Relaxed structures: BaPdCuSi

In BaPdCuSi, every Pd atom was replaced by Li, Zn or Ag. Each began in the structure of BaPdCuSi, and the atoms and the lattice relaxed within its symmetry.

BaPdCuSi (R3m), relaxed in MS-B86bl (VASP):
{"group": "R3m", "cell": {"a": 4.256, "c": 17.034}, "sites": [["Ba", "3a", 0, 0, 0.0004], ["Cu", "3a", 0, 0, 0.1884], ["Pd", "3a", 0, 0, 0.8088], ["Si", "3a", 0, 0, 0.4965]]}

BaPdCuSi (R3m), relaxed in r2SCAN+SOC (our DFT code):
{"group": "R3m", "cell": {"a": 4.257, "c": 16.931}, "sites": [["Ba", "3a", 0, 0, 0.9999], ["Cu", "3a", 0, 0, 0.188], ["Pd", "3a", 0, 0, 0.8082], ["Si", "3a", 0, 0, 0.498]]}

BaPdCuSi (R3m), relaxed in vdW-DF (SIESTA):
{"group": "R3m", "cell": {"a": 4.376, "c": 17.072}, "sites": [["Ba", "3a", 0, 0, 0.9995], ["Cu", "3a", 0, 0, 0.1913], ["Pd", "3a", 0, 0, 0.8049], ["Si", "3a", 0, 0, 0.4984]]}

BaLiCuSi (R3m), relaxed in PBEsol (our DFT code):
{"group": "R3m", "cell": {"a": 4.257, "c": 16.405}, "sites": [["Ba", "3a", 0, 0, 0.0076], ["Cu", "3a", 0, 0, 0.8152], ["Li", "3a", 0, 0, 0.1939], ["Si", "3a", 0, 0, 0.4893]]}

BaLiCuSi (R3m), relaxed in MS-B86bl (VASP):
{"group": "R3m", "cell": {"a": 4.33, "c": 16.615}, "sites": [["Ba", "3a", 0, 0, 0.9917], ["Cu", "3a", 0, 0, 0.1845], ["Li", "3a", 0, 0, 0.8076], ["Si", "3a", 0, 0, 0.5103]]}

BaLiCuSi (R3m), relaxed in r2SCAN+SOC (our DFT code):
{"group": "R3m", "cell": {"a": 4.306, "c": 16.58}, "sites": [["Ba", "3a", 0, 0, 0.9925], ["Cu", "3a", 0, 0, 0.1837], ["Li", "3a", 0, 0, 0.8088], ["Si", "3a", 0, 0, 0.5092]]}

BaLiCuSi (R3m), relaxed in vdW-DF (SIESTA):
{"group": "R3m", "cell": {"a": 4.418, "c": 16.798}, "sites": [["Ba", "3a", 0, 0, 0.9923], ["Cu", "3a", 0, 0, 0.1854], ["Li", "3a", 0, 0, 0.8067], ["Si", "3a", 0, 0, 0.5097]]}

BaZnCuSi (R3m), relaxed in PBEsol (our DFT code):
{"group": "R3m", "cell": {"a": 4.149, "c": 17.334}, "sites": [["Ba", "3a", 0, 0, 0.9953], ["Cu", "3a", 0, 0, 0.1833], ["Si", "3a", 0, 0, 0.5169], ["Zn", "3a", 0, 0, 0.7986]]}

BaZnCuSi (R3m), relaxed in MS-B86bl (VASP):
{"group": "R3m", "cell": {"a": 4.193, "c": 17.732}, "sites": [["Ba", "3a", 0, 0, 0.0053], ["Cu", "3a", 0, 0, 0.8193], ["Si", "3a", 0, 0, 0.4808], ["Zn", "3a", 0, 0, 0.2004]]}

BaZnCuSi (R3m), relaxed in r2SCAN+SOC (our DFT code):
{"group": "R3m", "cell": {"a": 4.18, "c": 17.641}, "sites": [["Ba", "3a", 0, 0, 0.0042], ["Cu", "3a", 0, 0, 0.817], ["Si", "3a", 0, 0, 0.4839], ["Zn", "3a", 0, 0, 0.2008]]}

BaZnCuSi (R3m), relaxed in vdW-DF (SIESTA):
{"group": "R3m", "cell": {"a": 4.326, "c": 17.75}, "sites": [["Ba", "3a", 0, 0, 0.9946], ["Cu", "3a", 0, 0, 0.1862], ["Si", "3a", 0, 0, 0.5193], ["Zn", "3a", 0, 0, 0.794]]}

BaAgCuSi (R3m), relaxed in PBEsol (our DFT code):
{"group": "R3m", "cell": {"a": 4.281, "c": 16.989}, "sites": [["Ag", "3a", 0, 0, 0.2], ["Ba", "3a", 0, 0, 0.0053], ["Cu", "3a", 0, 0, 0.8133], ["Si", "3a", 0, 0, 0.4874]]}

BaAgCuSi (R3m), relaxed in MS-B86bl (VASP):
{"group": "R3m", "cell": {"a": 4.333, "c": 17.256}, "sites": [["Ag", "3a", 0, 0, 0.802], ["Ba", "3a", 0, 0, 0.9946], ["Cu", "3a", 0, 0, 0.1851], ["Si", "3a", 0, 0, 0.5124]]}

BaAgCuSi (R3m), relaxed in r2SCAN+SOC (our DFT code):
{"group": "R3m", "cell": {"a": 4.335, "c": 17.123}, "sites": [["Ag", "3a", 0, 0, 0.8015], ["Ba", "3a", 0, 0, 0.995], ["Cu", "3a", 0, 0, 0.1857], ["Si", "3a", 0, 0, 0.5119]]}

BaAgCuSi (R3m), relaxed in vdW-DF (SIESTA):
{"group": "R3m", "cell": {"a": 4.471, "c": 17.33}, "sites": [["Ag", "3a", 0, 0, 0.204], ["Ba", "3a", 0, 0, 0.007], ["Cu", "3a", 0, 0, 0.8114], ["Si", "3a", 0, 0, 0.4835]]}

BaLiCuSi (R3m), held on the lattice of BaPdCuSi, relaxed in r2SCAN (our DFT code):
{"group": "R3m", "cell": {"a": 4.258, "c": 16.931}, "sites": [["Ba", "3a", 0, 0, 0.0083], ["Cu", "3a", 0, 0, 0.8165], ["Li", "3a", 0, 0, 0.1912], ["Si", "3a", 0, 0, 0.4899]]}

BaLiCuSi (R3m), held on the lattice of BaPdCuSi, relaxed in PBEsol (our DFT code):
{"group": "R3m", "cell": {"a": 4.22, "c": 16.726}, "sites": [["Ba", "3a", 0, 0, 0.992], ["Cu", "3a", 0, 0, 0.1848], ["Li", "3a", 0, 0, 0.8058], ["Si", "3a", 0, 0, 0.5115]]}

BaLiCuSi (R3m), held on the lattice of BaPdCuSi, relaxed in MS-B86bl (VASP):
{"group": "R3m", "cell": {"a": 4.257, "c": 17.031}, "sites": [["Ba", "3a", 0, 0, 0.9907], ["Cu", "3a", 0, 0, 0.1851], ["Li", "3a", 0, 0, 0.8069], ["Si", "3a", 0, 0, 0.5115]]}

BaLiCuSi (R3m), held on the lattice of BaPdCuSi, relaxed in r2SCAN+SOC (our DFT code):
{"group": "R3m", "cell": {"a": 4.257, "c": 16.929}, "sites": [["Ba", "3a", 0, 0, 0.0083], ["Cu", "3a", 0, 0, 0.8165], ["Li", "3a", 0, 0, 0.1912], ["Si", "3a", 0, 0, 0.4898]]}

BaLiCuSi (R3m), held on the lattice of BaPdCuSi, relaxed in vdW-DF (SIESTA):
{"group": "R3m", "cell": {"a": 4.376, "c": 17.071}, "sites": [["Ba", "3a", 0, 0, 0.0081], ["Cu", "3a", 0, 0, 0.8149], ["Li", "3a", 0, 0, 0.1933], ["Si", "3a", 0, 0, 0.4896]]}
